Relaxed structures: Li4AgCl5

The amount of Se in Li4AgCl5 was varied, by putting it in place of one Cl atom (next to 1 Ag and 5 Li) in cells of 20 and 10 atoms. In each cell the atoms and the lattice relaxed.

Se substituting for Cl (next to 1 Ag and 5 Li) in Li4AgCl5 (I4/mmm), 10% Se, spin-polarized, relaxed in PBE (VASP):
20
Lattice="-3.7533 3.7533 0 -3.7547 -3.7547 0 1.8773 1.8773 13.2791" pbc="T T T"
Cl -1.877 -1.877 0.227
Cl -1.877 1.877 0.223
Li -1.877 -1.877 2.837
Cl -3.754 -0.001 2.787
Li -1.877 1.877 2.817
Cl 0 0 2.87
Li 0 0 5.331
Cl -1.877 1.877 5.336
Cl -1.877 -1.877 5.351
Li -3.754 -0.001 5.351
Li -1.877 1.877 7.795
Li -1.877 -1.877 7.897
Cl -3.754 -0.001 7.856
Cl 0 0 7.857
Cl -1.877 -1.877 10.429
Li -3.754 -0.001 10.36
Li 0 0 10.357
Se -1.877 1.877 10.674
Ag -1.877 -1.877 13.167
Ag -1.877 1.877 13.269

Se substituting for Cl (next to 1 Ag and 5 Li) in Li4AgCl5 (I4/mmm), 20% Se, spin-polarized, relaxed in PBE (VASP):
10
Lattice="0 -3.4901 0 -3.4901 0 0 1.745 -1.745 -16.1511" pbc="T T T"
Cl 0 -3.49 -15.345
Li 0 -3.49 -12.933
Cl -1.745 -1.745 -12.336
Li -1.745 -1.745 -9.966
Cl 0 -3.49 -9.363
Li 0 -3.49 -6.992
Cl -1.745 -1.745 -6.39
Li -1.745 -1.745 -4.038
Se 0 -3.49 -2.967
Ag 0 -3.49 -0.425
